Relaxed structures: ZnO

One point defect at a time was put into strained ZnO: O vacancy; Zn interstitial; Li interstitial. The perfect cell has 32 atoms. Its lattice was held, and the atoms relaxed.

ZnO (P42/mnm), under +3% of biaxial strain in the (001) plane, relaxed in PBEsol:
{"group": "P4_2/mnm", "cell": {"a": 5.693, "c": 3.136}, "sites": [["O", "4g", 0.1769, 0.1769, 0.5], ["Zn", "4f", 0.1782, 0.8218, 0.5]]}

ZnO (P42/mnm), under +3% of biaxial strain in the (001) plane, relaxed in r2SCAN:
{"group": "P4_2/mnm", "cell": {"a": 5.693, "c": 3.143}, "sites": [["O", "4g", 0.1775, 0.1775, 0.5], ["Zn", "4f", 0.1779, 0.8221, 0.5]]}

A neutral O vacancy in ZnO (P42/mnm), under +3% of biaxial strain in the (001) plane, 32-atom cell, relaxed in PBEsol:
{"group": "Imm2", "cell": {"a": 8.052, "b": 12.544, "c": 8.052}, "sites": [["O", "2a", 0, 0, 0.1797], ["O", "2a", 0, 0, 0.8244], ["O", "2b", 0, 0.5, 0.8285], ["O", "4d", 0, 0.2508, 0.8232], ["O", "4d", 0, 0.2556, 0.1803], ["O", "8e", 0.1755, 0.3756, 0.4961], ["O", "8e", 0.1784, 0.1239, 0.5021], ["Zn", "4c", 0.1741, 0.5, 0.0077], ["Zn", "4c", 0.1779, 0, 0.0009], ["Zn", "4d", 0, 0.1249, 0.6796], ["Zn", "4d", 0, 0.1277, 0.3224], ["Zn", "4d", 0, 0.3751, 0.6753], ["Zn", "4d", 0, 0.3916, 0.309], ["Zn", "8e", 0.1786, 0.2496, 0.0003]]}

A neutral O vacancy in ZnO (P42/mnm), under +3% of biaxial strain in the (001) plane, 32-atom cell, relaxed in r2SCAN:
{"group": "Imm2", "cell": {"a": 8.052, "b": 12.573, "c": 8.052}, "sites": [["O", "2a", 0, 0, 0.1805], ["O", "2a", 0, 0, 0.8239], ["O", "2b", 0, 0.5, 0.8279], ["O", "4d", 0, 0.2507, 0.8227], ["O", "4d", 0, 0.2557, 0.1809], ["O", "8e", 0.1761, 0.3756, 0.4965], ["O", "8e", 0.1789, 0.1239, 0.5018], ["Zn", "4c", 0.1744, 0.5, 0.007], ["Zn", "4c", 0.1777, 0, 0.0013], ["Zn", "4d", 0, 0.1249, 0.6793], ["Zn", "4d", 0, 0.1279, 0.3225], ["Zn", "4d", 0, 0.375, 0.6751], ["Zn", "4d", 0, 0.3918, 0.3092], ["Zn", "8e", 0.1784, 0.2496, 0.0004]]}

A neutral Zn interstitial in ZnO (P42/mnm), under +3% of biaxial strain in the (001) plane, 32-atom cell, relaxed in PBEsol:
33
Lattice="5.6935 -5.6935 0 5.6935 5.6935 0 -5.6935 0 6.2718" pbc="T T T"
Zn 3.907 -3.794 0.007
Zn 7.653 -1.873 0.007
O 9.585 -1.596 0.007
O 3.741 -1.526 0.007
Zn 3.317 0.529 0.007
O 1.849 1.804 0.007
O 7.661 1.807 0.007
Zn 5.047 2.483 0.007
Zn 7.354 3.81 0.007
O 4.652 1.022 1.484
O 4.707 -4.507 1.621
Zn 4.811 -1.11 1.642
O 6.759 -1.029 1.558
O 1.052 -0.862 1.594
Zn 6.795 0.973 1.568
Zn 0.992 1.149 1.644
Zn 4.719 4.856 1.609
Zn 3.866 1.902 3.049
O 1.862 -3.784 3.096
Zn 1.875 -1.77 3.091
O 3.885 3.916 3.103
Zn 3.866 -3.791 3.237
O 3.885 -1.777 3.183
O 1.862 1.91 3.189
Zn 1.875 3.924 3.194
Zn 0.992 -4.545 4.641
Zn -0.883 -1.11 4.643
O 1.066 -1.029 4.728
Zn 4.719 -0.837 4.676
Zn 1.102 0.973 4.718
O 4.707 1.186 4.664
O 1.052 4.831 4.691
O -1.041 1.022 4.802

A neutral Zn interstitial in ZnO (P42/mnm), under +3% of biaxial strain in the (001) plane, 32-atom cell, relaxed in r2SCAN:
33
Lattice="5.6935 -5.6935 0 5.6935 5.6935 0 -5.6935 0 6.2863" pbc="T T T"
Zn 3.94 -3.798 0.007
Zn 7.645 -1.846 0.007
O 9.564 -1.555 0.007
O 3.734 -1.549 0.007
Zn 3.278 0.489 0.007
O 7.721 1.728 0.007
O 1.851 1.821 0.007
Zn 5.017 2.488 0.007
Zn 7.288 3.735 0.007
O 4.607 0.993 1.484
O 4.724 -4.5 1.635
Zn 4.797 -1.119 1.645
O 6.746 -1.026 1.569
O 1.098 -0.831 1.591
Zn 6.775 0.985 1.555
Zn 4.755 4.855 1.599
Zn 1.004 1.176 1.655
O 1.854 -3.768 3.084
Zn 1.891 -1.75 3.099
Zn 3.859 1.895 3.055
O 3.903 3.913 3.091
Zn 3.859 -3.798 3.245
O 3.903 -1.78 3.209
O 1.854 1.925 3.215
Zn 1.891 3.944 3.2
Zn 1.004 -4.517 4.645
Zn -0.897 -1.119 4.654
O 1.052 -1.026 4.73
Zn 4.755 -0.839 4.7
Zn 1.082 0.985 4.745
O 4.724 1.193 4.665
O 1.098 4.862 4.709
O -1.086 0.993 4.816

A neutral Li interstitial in ZnO (P42/mnm), under +3% of biaxial strain in the (001) plane, 32-atom cell, relaxed in PBEsol:
{"group": "I-4", "cell": {"a": 8.052, "c": 12.544}, "sites": [["Li", "2a", 0, 0, 0], ["O", "8g", 0.0604, 0.7489, 0.4383], ["O", "8g", 0.0669, 0.7436, 0.6859], ["O", "8g", 0.0759, 0.7711, 0.9414], ["O", "8g", 0.0768, 0.7508, 0.1895], ["Zn", "8g", 0.0643, 0.2845, 0.0666], ["Zn", "8g", 0.0685, 0.253, 0.8155], ["Zn", "8g", 0.0775, 0.2408, 0.3091], ["Zn", "8g", 0.0844, 0.2475, 0.5643]]}

A neutral Li interstitial in ZnO (P42/mnm), under +3% of biaxial strain in the (001) plane, 32-atom cell, relaxed in r2SCAN:
{"group": "I-4", "cell": {"a": 8.052, "c": 12.573}, "sites": [["Li", "2a", 0, 0, 0], ["O", "8g", 0.0597, 0.7484, 0.4383], ["O", "8g", 0.0662, 0.7434, 0.6859], ["O", "8g", 0.0757, 0.772, 0.9414], ["O", "8g", 0.0765, 0.7508, 0.1896], ["Zn", "8g", 0.0641, 0.2843, 0.0666], ["Zn", "8g", 0.0686, 0.2531, 0.8155], ["Zn", "8g", 0.0777, 0.2406, 0.3091], ["Zn", "8g", 0.0848, 0.2471, 0.5642]]}
